Computed properties of As4Se4IBr3 (Cm)

This crystal was built from AsSeCl (P21/m) by replacing Cl by Br, then replacing 25% of the Br by I in an ordered pattern.

How was it computed?
r2SCAN+D3(BJ): meta-GGA DFT (our DFT code), gave the structure
HSE06+D3(BJ): hybrid DFT (our DFT code), relaxed for itself

Computing times, on virtual CPUs of a shared Intel Xeon server
Method | k-points | One run
r2SCAN+D3(BJ) (our DFT code) | 4×4×4 | 3 min on 1 CPU
HSE06+D3(BJ) (our DFT code) | 2×2×2 | 1.9 min on 1 CPU
One run is the wall time to compute the 12-atom cell from scratch, at fixed geometry with those k-points, plus any analysis of its bands, orbitals and charges, which differs between methods. Semilocal runs correct the energies, forces and stresses of HSE06+D3(BJ) (our DFT code) for a coarse k-mesh, and a single run's time leaves them out.

Spin-orbit coupling is left out of the properties listed below, though the crystal holds I. The formation energy's elemental references include the Br2 molecule and the I2 molecule. HSE06+D3(BJ) (our DFT code): In tests on layered crystals, this functional made a layer's own lattice about 1% too small, and put the layers about 3% too close. The HSE06+D3(BJ) k-mesh is coarse, which can put its gap about 0.05 eV off.

What does the calculation predict?
Property | Method and value
Band gap (eV) | r2SCAN+D3(BJ) gives 1.28, HSE06+D3(BJ) gives 1.58
Formation energy (eV/atom) | r2SCAN+D3(BJ) gives −0.358, HSE06+D3(BJ) gives −0.348
Volume per atom (Å³) | r2SCAN+D3(BJ) gives 27.67, HSE06+D3(BJ) gives 26.06
Bulk modulus (GPa) | HSE06+D3(BJ) gives 25

In r2SCAN+D3(BJ) the gap is indirect; the valence edge is mainly Se p; the conduction edge is mainly As p. The cohesive energies that follow leave out zero-point motion and spin-orbit coupling. Auxiliary-field quantum Monte Carlo (AFQMC, in our DFT code with VASP) gives a cohesive energy of 2.58 ± 0.08 eV/atom at the r2SCAN+D3(BJ) geometry, while PBEsol gives 2.94, r2SCAN gives 2.50, Hartree-Fock gives 0.47 and the RPA on Hartree-Fock's orbitals gives 2.02.

What is known of its stability?
At 0 K, r2SCAN+D3(BJ) finds no imaginary vibration at the zone centre.

Where are the atoms?
data_As4Se4IBr3
_symmetry_space_group_name_H-M 'Cm'
_symmetry_Int_Tables_number 8
_cell_length_a 12.987
_cell_length_b 7.625
_cell_length_c 9.227
_cell_angle_alpha 90
_cell_angle_beta 133.38
_cell_angle_gamma 90
loop_
_atom_site_label
_atom_site_fract_x
_atom_site_fract_y
_atom_site_fract_z
I1 0.4734 0 0.4043
Br1 0.9514 0 0.3867
Br2 0.294 0.2466 0.6069
As1 0.5097 0 0.7748
As2 0.0124 0 0.7781
As3 0.2357 0.2519 0.2221
Se1 0.0502 0 0.0798
Se2 0.5499 0 0.0815
Se3 0.1968 0.2499 0.9184